Relaxed structures: C6H5I2N

Biaxial strain was applied to C6H5I2N in the (010) plane. Positive strain is tensile. The atoms and the rest of the lattice relaxed, so that the only stress is the imposed one.

C6H5I2N (P212121), relaxed in r2SCAN+D3(BJ):
{"group": "P2_12_12_1", "cell": {"a": 4.387, "b": 10.833, "c": 16.953}, "sites": [["C", "4a", 0.0078, 0.615, 0.4151], ["C", "4a", 0.078, 0.5331, 0.4755], ["C", "4a", 0.1244, 0.5885, 0.8861], ["C", "4a", 0.1252, 0.5942, 0.3402], ["C", "4a", 0.1887, 0.5068, 0.8255], ["C", "4a", 0.2387, 0.5711, 0.9626], ["H", "4a", 0.0038, 0.2127, 0.4913], ["H", "4a", 0.0222, 0.1671, 0.6251], ["H", "4a", 0.0931, 0.5223, 0.7675], ["H", "4a", 0.1377, 0.1936, 0.0734], ["H", "4a", 0.1851, 0.626, 0.0763], ["I", "4a", 0.0116, 0.7186, 0.2498], ["I", "4a", 0.0954, 0.0713, 0.9114], ["N", "4a", 0.1805, 0.6582, 0.0203]]}

C6H5I2N (P212121), relaxed in rVV10:
{"group": "P2_12_12_1", "cell": {"a": 4.312, "b": 10.961, "c": 16.712}, "sites": [["C", "4a", 0.001, 0.6185, 0.4157], ["C", "4a", 0.0704, 0.5355, 0.4766], ["C", "4a", 0.1206, 0.5987, 0.3392], ["C", "4a", 0.1266, 0.5845, 0.8845], ["C", "4a", 0.1906, 0.5018, 0.8233], ["C", "4a", 0.2452, 0.5686, 0.9626], ["H", "4a", 0.0026, 0.7129, 0.0085], ["H", "4a", 0.0238, 0.1625, 0.6275], ["H", "4a", 0.0922, 0.516, 0.764], ["H", "4a", 0.1464, 0.197, 0.072], ["H", "4a", 0.193, 0.6269, 0.0785], ["I", "4a", 0.0049, 0.725, 0.2473], ["I", "4a", 0.108, 0.0732, 0.9071], ["N", "4a", 0.1895, 0.6573, 0.0207]]}

C6H5I2N (P212121), relaxed in r2SCAN+D3(BJ)-ATM:
{"group": "P2_12_12_1", "cell": {"a": 4.413, "b": 10.849, "c": 17.004}, "sites": [["C", "4a", 0.0096, 0.6148, 0.4151], ["C", "4a", 0.0795, 0.5329, 0.4752], ["C", "4a", 0.1245, 0.5883, 0.886], ["C", "4a", 0.1261, 0.5942, 0.3404], ["C", "4a", 0.1888, 0.5067, 0.8256], ["C", "4a", 0.2381, 0.5711, 0.9623], ["H", "4a", 0.0033, 0.2125, 0.4918], ["H", "4a", 0.0212, 0.1668, 0.6253], ["H", "4a", 0.094, 0.522, 0.7677], ["H", "4a", 0.135, 0.1932, 0.0734], ["H", "4a", 0.1844, 0.6261, 0.0756], ["I", "4a", 0.013, 0.7185, 0.2503], ["I", "4a", 0.0932, 0.0706, 0.912], ["N", "4a", 0.1801, 0.6582, 0.0197]]}

C6H5I2N (P212121), -1% biaxial strain in the (010) plane, relaxed in r2SCAN+D3(BJ):
{"group": "P2_12_12_1", "cell": {"a": 4.345, "b": 10.964, "c": 16.758}, "sites": [["C", "4a", 0.0036, 0.6153, 0.4153], ["C", "4a", 0.0703, 0.5335, 0.4762], ["C", "4a", 0.1225, 0.5947, 0.3396], ["C", "4a", 0.1314, 0.5875, 0.8857], ["C", "4a", 0.1926, 0.506, 0.8246], ["C", "4a", 0.2484, 0.5705, 0.963], ["H", "4a", 0.0103, 0.7124, 0.0095], ["H", "4a", 0.0146, 0.1657, 0.6256], ["H", "4a", 0.0957, 0.5214, 0.766], ["H", "4a", 0.1409, 0.1936, 0.073], ["H", "4a", 0.1992, 0.6263, 0.0779], ["I", "4a", 0.0117, 0.7186, 0.2485], ["I", "4a", 0.1059, 0.0717, 0.9097], ["N", "4a", 0.1943, 0.6575, 0.021]]}

C6H5I2N (P212121), -1% biaxial strain in the (010) plane, relaxed in rVV10:
{"group": "P2_12_12_1", "cell": {"a": 4.267, "b": 11.1, "c": 16.546}, "sites": [["C", "4a", 0.0058, 0.1181, 0.0845], ["C", "4a", 0.0588, 0.5355, 0.4769], ["C", "4a", 0.1162, 0.5981, 0.3383], ["C", "4a", 0.1371, 0.5845, 0.8843], ["C", "4a", 0.1966, 0.5022, 0.8225], ["C", "4a", 0.2408, 0.4315, 0.4629], ["H", "4a", 0.0127, 0.1622, 0.6276], ["H", "4a", 0.0222, 0.7128, 0.0094], ["H", "4a", 0.0962, 0.5167, 0.7628], ["H", "4a", 0.1517, 0.1965, 0.0723], ["H", "4a", 0.2133, 0.6272, 0.08], ["I", "4a", 0.0054, 0.724, 0.2458], ["I", "4a", 0.1223, 0.0744, 0.906], ["N", "4a", 0.2089, 0.6568, 0.0215]]}

C6H5I2N (P212121), -1% biaxial strain in the (010) plane, relaxed in r2SCAN+D3(BJ)-ATM:
{"group": "P2_12_12_1", "cell": {"a": 4.371, "b": 10.972, "c": 16.816}, "sites": [["C", "4a", 0.0056, 0.6151, 0.4152], ["C", "4a", 0.0721, 0.5333, 0.4757], ["C", "4a", 0.1238, 0.5948, 0.3397], ["C", "4a", 0.1311, 0.5873, 0.8855], ["C", "4a", 0.1922, 0.5058, 0.8246], ["C", "4a", 0.2473, 0.5706, 0.9625], ["H", "4a", 0.0101, 0.7123, 0.0088], ["H", "4a", 0.0142, 0.1654, 0.6259], ["H", "4a", 0.096, 0.521, 0.7662], ["H", "4a", 0.138, 0.1934, 0.0731], ["H", "4a", 0.198, 0.6264, 0.0769], ["I", "4a", 0.0134, 0.7188, 0.249], ["I", "4a", 0.1035, 0.071, 0.9105], ["N", "4a", 0.1933, 0.6576, 0.0203]]}

C6H5I2N (P212121), +1% biaxial strain in the (010) plane, relaxed in r2SCAN+D3(BJ):
{"group": "P2_12_12_1", "cell": {"a": 4.433, "b": 10.734, "c": 17.097}, "sites": [["C", "4a", 0.0097, 0.6158, 0.415], ["C", "4a", 0.0819, 0.5333, 0.4746], ["C", "4a", 0.1195, 0.5873, 0.8858], ["C", "4a", 0.1266, 0.5959, 0.3407], ["C", "4a", 0.1858, 0.505, 0.8258], ["C", "4a", 0.2333, 0.5708, 0.9616], ["H", "4a", 0.0111, 0.2128, 0.4928], ["H", "4a", 0.028, 0.1659, 0.6255], ["H", "4a", 0.0904, 0.5197, 0.7683], ["H", "4a", 0.1368, 0.1943, 0.0736], ["H", "4a", 0.1776, 0.6261, 0.0742], ["I", "4a", 0.0109, 0.7211, 0.251], ["I", "4a", 0.0903, 0.0698, 0.913], ["N", "4a", 0.1729, 0.6586, 0.0187]]}

C6H5I2N (P212121), +1% biaxial strain in the (010) plane, relaxed in rVV10:
{"group": "P2_12_12_1", "cell": {"a": 4.354, "b": 10.85, "c": 16.881}, "sites": [["C", "4a", 0.0021, 0.6179, 0.4151], ["C", "4a", 0.0737, 0.5352, 0.4758], ["C", "4a", 0.1211, 0.5978, 0.3394], ["C", "4a", 0.1234, 0.5859, 0.885], ["C", "4a", 0.1892, 0.5032, 0.824], ["C", "4a", 0.2404, 0.5693, 0.9623], ["H", "4a", 0.0049, 0.2131, 0.4917], ["H", "4a", 0.027, 0.1643, 0.6266], ["H", "4a", 0.0912, 0.5177, 0.7654], ["H", "4a", 0.1462, 0.1966, 0.0731], ["H", "4a", 0.1861, 0.6263, 0.0773], ["I", "4a", 0.0051, 0.7246, 0.2481], ["I", "4a", 0.102, 0.0734, 0.9089], ["N", "4a", 0.182, 0.6578, 0.0203]]}

C6H5I2N (P212121), +1% biaxial strain in the (010) plane, relaxed in r2SCAN+D3(BJ)-ATM:
{"group": "P2_12_12_1", "cell": {"a": 4.459, "b": 10.733, "c": 17.156}, "sites": [["C", "4a", 0.0125, 0.615, 0.4148], ["C", "4a", 0.0852, 0.5328, 0.4744], ["C", "4a", 0.1181, 0.588, 0.8859], ["C", "4a", 0.1282, 0.5948, 0.3407], ["C", "4a", 0.185, 0.5061, 0.826], ["C", "4a", 0.2305, 0.5712, 0.9616], ["H", "4a", 0.0139, 0.2126, 0.4929], ["H", "4a", 0.0288, 0.1666, 0.6253], ["H", "4a", 0.0907, 0.521, 0.7687], ["H", "4a", 0.1333, 0.1934, 0.0738], ["H", "4a", 0.1738, 0.6259, 0.0738], ["I", "4a", 0.0123, 0.7197, 0.2513], ["I", "4a", 0.0857, 0.0697, 0.9136], ["N", "4a", 0.1694, 0.6587, 0.0186]]}

C6H5I2N (P212121), +2% biaxial strain in the (010) plane, relaxed in r2SCAN+D3(BJ):
{"group": "P2_12_12_1", "cell": {"a": 4.477, "b": 10.586, "c": 17.266}, "sites": [["C", "4a", 0.0176, 0.6145, 0.4148], ["C", "4a", 0.0956, 0.5326, 0.4743], ["C", "4a", 0.1064, 0.5888, 0.8863], ["C", "4a", 0.1316, 0.594, 0.3411], ["C", "4a", 0.1784, 0.507, 0.8266], ["C", "4a", 0.2165, 0.5715, 0.9617], ["H", "4a", 0.0347, 0.2122, 0.4929], ["H", "4a", 0.0425, 0.1675, 0.6247], ["H", "4a", 0.0853, 0.5221, 0.7695], ["H", "4a", 0.1308, 0.193, 0.074], ["H", "4a", 0.1545, 0.625, 0.0734], ["I", "4a", 0.0096, 0.7188, 0.2518], ["I", "4a", 0.0723, 0.0698, 0.9141], ["N", "4a", 0.15, 0.6589, 0.0186]]}

C6H5I2N (P212121), +2% biaxial strain in the (010) plane, relaxed in rVV10:
{"group": "P2_12_12_1", "cell": {"a": 4.397, "b": 10.72, "c": 17.048}, "sites": [["C", "4a", 0.0072, 0.6178, 0.4148], ["C", "4a", 0.0829, 0.5351, 0.475], ["C", "4a", 0.1144, 0.5861, 0.8851], ["C", "4a", 0.1245, 0.5977, 0.3398], ["C", "4a", 0.1839, 0.5033, 0.8246], ["C", "4a", 0.229, 0.5695, 0.9618], ["H", "4a", 0.021, 0.2129, 0.4925], ["H", "4a", 0.0368, 0.1648, 0.6265], ["H", "4a", 0.0873, 0.5178, 0.7664], ["H", "4a", 0.1425, 0.1966, 0.0735], ["H", "4a", 0.1702, 0.6256, 0.0757], ["I", "4a", 0.0041, 0.7247, 0.249], ["I", "4a", 0.0899, 0.0728, 0.9105], ["N", "4a", 0.1662, 0.6581, 0.0194]]}

C6H5I2N (P212121), +2% biaxial strain in the (010) plane, relaxed in r2SCAN+D3(BJ)-ATM:
{"group": "P2_12_12_1", "cell": {"a": 4.503, "b": 10.597, "c": 17.326}, "sites": [["C", "4a", 0.0206, 0.6141, 0.4148], ["C", "4a", 0.0983, 0.5322, 0.474], ["C", "4a", 0.1062, 0.5892, 0.8863], ["C", "4a", 0.1334, 0.5935, 0.3413], ["C", "4a", 0.1781, 0.5075, 0.8267], ["C", "4a", 0.215, 0.5718, 0.9614], ["H", "4a", 0.0352, 0.2122, 0.4933], ["H", "4a", 0.0416, 0.1679, 0.6248], ["H", "4a", 0.0861, 0.5227, 0.7698], ["H", "4a", 0.1265, 0.1927, 0.074], ["H", "4a", 0.1525, 0.6251, 0.0727], ["I", "4a", 0.012, 0.7184, 0.2524], ["I", "4a", 0.0688, 0.0694, 0.9148], ["N", "4a", 0.1486, 0.6591, 0.0182]]}

C6H5I2N (P212121), +2% biaxial strain in the (010) plane, other dimensions held, relaxed in r2SCAN+D3(BJ):
{"group": "P2_12_12_1", "cell": {"a": 4.477, "b": 10.839, "c": 17.266}, "sites": [["C", "4a", 0.0115, 0.6148, 0.4145], ["C", "4a", 0.0804, 0.5325, 0.4735], ["C", "4a", 0.1263, 0.5879, 0.8854], ["C", "4a", 0.1271, 0.595, 0.341], ["C", "4a", 0.1898, 0.5058, 0.8261], ["C", "4a", 0.2388, 0.5714, 0.9606], ["H", "4a", 0.0006, 0.2128, 0.4941], ["H", "4a", 0.0176, 0.1663, 0.6259], ["H", "4a", 0.0957, 0.5207, 0.7692], ["H", "4a", 0.1314, 0.1932, 0.074], ["H", "4a", 0.1849, 0.6262, 0.072], ["I", "4a", 0.0166, 0.72, 0.2523], ["I", "4a", 0.0906, 0.0689, 0.9152], ["N", "4a", 0.1809, 0.6587, 0.0171]]}

C6H5I2N (P212121), +2% biaxial strain in the (010) plane, other dimensions held, relaxed in rVV10:
{"group": "P2_12_12_1", "cell": {"a": 4.397, "b": 10.963, "c": 17.048}, "sites": [["C", "4a", 0.0059, 0.6169, 0.4148], ["C", "4a", 0.0743, 0.5344, 0.4747], ["C", "4a", 0.1229, 0.5968, 0.3398], ["C", "4a", 0.1301, 0.5866, 0.8845], ["C", "4a", 0.193, 0.5042, 0.8243], ["C", "4a", 0.2446, 0.5699, 0.9613], ["H", "4a", 0.0043, 0.713, 0.007], ["H", "4a", 0.0159, 0.165, 0.6272], ["H", "4a", 0.0972, 0.5191, 0.7661], ["H", "4a", 0.1379, 0.1957, 0.0733], ["H", "4a", 0.1913, 0.6263, 0.0751], ["I", "4a", 0.0124, 0.7235, 0.2495], ["I", "4a", 0.0996, 0.0725, 0.911], ["N", "4a", 0.1886, 0.6578, 0.0186]]}

C6H5I2N (P212121), +2% biaxial strain in the (010) plane, other dimensions held, relaxed in r2SCAN+D3(BJ)-ATM:
{"group": "P2_12_12_1", "cell": {"a": 4.503, "b": 10.855, "c": 17.326}, "sites": [["C", "4a", 0.0143, 0.6138, 0.4144], ["C", "4a", 0.0836, 0.5318, 0.4733], ["C", "4a", 0.1255, 0.5886, 0.8855], ["C", "4a", 0.1286, 0.5937, 0.341], ["C", "4a", 0.1895, 0.507, 0.8263], ["C", "4a", 0.2365, 0.5718, 0.9605], ["H", "4a", 0.0025, 0.2126, 0.4942], ["H", "4a", 0.0176, 0.1669, 0.6257], ["H", "4a", 0.0967, 0.5221, 0.7695], ["H", "4a", 0.1276, 0.1921, 0.0742], ["H", "4a", 0.1817, 0.626, 0.0716], ["I", "4a", 0.0181, 0.7183, 0.2526], ["I", "4a", 0.0862, 0.0686, 0.9158], ["N", "4a", 0.1782, 0.6587, 0.0169]]}
